Tetragonal Li2AlGaO4 from first principles

This crystal was modelled from AgAlS2 (I-42d) by replacing Ag by Li, then replacing 50% of the Al by Ga in an ordered pattern, then replacing S by O.

Our DFT code relaxed the cell in r2SCAN, with our DFT code's soft PAW datasets, plane waves to 500 eV, Gaussian smearing of 0.02 eV. That geometry also served for the hybrid HSE06 (VASP). A copy was also relaxed with PBEsol (our DFT code) and the machine-learned potential MACE-MPA-0.

Computing times, on virtual CPUs of a shared AMD EPYC server
Method | k-points | One run
r2SCAN (our DFT code) | 8×8×8 | 50 s on 1 CPU
PBEsol (our DFT code) | 8×8×8 | 28 s on 1 CPU
r2SCAN+D3(BJ) (our DFT code) | 8×8×8 | 24 s on 1 CPU
DD-r2SCANH (VASP) | 5×5×5 | not given
HSE06 (VASP) | 5×5×5 | not given
MACE-MPA-0 | n/a | under 1 s on 1 CPU
One run is the wall time to compute the 8-atom cell from scratch, at fixed geometry with those k-points, plus any analysis of its bands, orbitals and charges, which differs between methods. One run of DD-r2SCANH (VASP) leaves out the run for its permittivity.

The crystal is tetragonal, I-4 (No. 82), with a = 4.424 Å, c = 8.485 Å. Its sites are Ga 2d (1/2, 0, 1/4); Al 2b (0, 0, 1/2); O 8g (0.242, 0.217, 0.379); Li 2c (0, 1/2, 1/4), 2a (0, 0, 0). Li has 4 O at 1.97 to 1.98 Å; Al has 4 O at 1.77 Å; Ga has 4 O at 1.85 Å.

At 0 K, r2SCAN finds no imaginary vibration at the zone centre.

Property | r2SCAN | HSE06 | PBEsol | MACE-MPA-0
Band gap (eV) | 4.90 | 6.04 | 4.10 | n/a
Formation energy (eV/atom) | −2.569 | n/a | −2.396 | −2.499
Volume per atom (Å³) | 10.38 | n/a | 10.43 | 10.89
Mean static permittivity | 6.1 | n/a | 6.5 | n/a
Bulk modulus (GPa) | n/a | n/a | 96 | 88
Harmonic-mean electron mass (m_e) | 0.450 | n/a | 0.437 | n/a
Mean electronic permittivity | 2.89 | n/a | 3.11 | n/a
Shear modulus (GPa) | n/a | n/a | 49 | 52
Debye temperature from elasticity (K) | n/a | n/a | 572 | 588

In r2SCAN the gap is indirect; the valence edge is mainly O p. The hybrid DD-r2SCANH in the program VASP disagrees on the band gap, giving 8.06 eV.